Ta2Ni4Al3Ge3 (I4/mmm)

Ta2Ni4Al3Ge3 was built from TaNi2Al3 (P4/mmm) by replacing 50% of the Al by Ge in an ordered pattern.

How was it computed?
We optimised the atoms and lattice with plane-wave r2SCAN in our DFT code, keeping the symmetry. For comparison we relaxed it with the hybrid HSE06 (our DFT code).

Computing times, on virtual CPUs of a shared AMD EPYC server
Method | k-points | One run
r2SCAN (our DFT code) | 8×8×8 | 77 s on 1 CPU
SCAN+rVV10 (VASP) | 8×8×8 | not given
r2SCAN (our DFT code, second run) | 8×8×8 | 51 s on 1 CPU
HSE06 (our DFT code) | 8×8×8 | 1.9 min on 16 CPUs
One run is the wall time to compute the 12-atom cell from scratch, at fixed geometry with those k-points, plus any analysis of its bands, orbitals and charges, which differs between methods.

The properties listed below are for a state with no moment on Ni. HSE06 tends to make a metal's bands too wide and its moments too large, so a GGA is often nearer to measurement. The density of states is a broadened average over interpolated bands, and can be 20% or more from the value at the Fermi level itself.

Where are the atoms?
The crystal is tetragonal (I4/mmm). Its primitive cell in JSON:
{"lattice_angstrom": [[-2.8461, 2.8461, 0.0], [-2.8461, -2.8461, 0.0], [2.8461, 0.0, 9.9117]], "species": ["Ge", "Ge", "Ge", "Al", "Al", "Al", "Ni", "Ni", "Ni", "Ni", "Ta", "Ta"], "fractional": [[0.25, 0.75, 0.5], [0.601, 0.101, 0.202], [0.899, 0.399, 0.798], [0.75, 0.25, 0.5], [0.1037, 0.6037, 0.2074], [0.3963, 0.8963, 0.7926], [0.177, 0.177, 0.354], [0.677, 0.677, 0.354], [0.323, 0.323, 0.646], [0.823, 0.823, 0.646], [0.0, 0.0, 0.0], [0.5, 0.5, 0.0]]}

What does the calculation predict?
Formation energy (eV/atom): r2SCAN gives −0.271, HSE06 gives −0.364
Volume per atom (Å³): r2SCAN gives 13.38, HSE06 gives 13.36
Density of states within 0.4 eV of E_F (states/eV per atom): r2SCAN gives 0.29, HSE06 gives 0.20

It has no band gap in r2SCAN, and the states at the Fermi level are mainly Ta d and Ni d. It has none in HSE06 either. The machine-learned potential SevenNet-0 has no result, as it relaxes the crystal to another structure.

What is known of its stability?
At 0 K, r2SCAN finds no imaginary vibration at the zone centre. Its r2SCAN energy of mixing from TaNi2Al3 and TaNi2Ge3 in the P4/mmm structure is −32 meV/atom.